Relaxed structures: Sn

In pure Sn, every Sn atom was replaced by Co, Ni or In. Each began in the structure of Sn, and the atoms and the lattice relaxed within its symmetry.

Sn (P63/mmc), relaxed in LDA (GPAW):
{"group": "P6_3/mmc", "cell": {"a": 3.34, "c": 5.276}, "sites": [["Sn", "2c", "1/3", "2/3", 0.25]]}
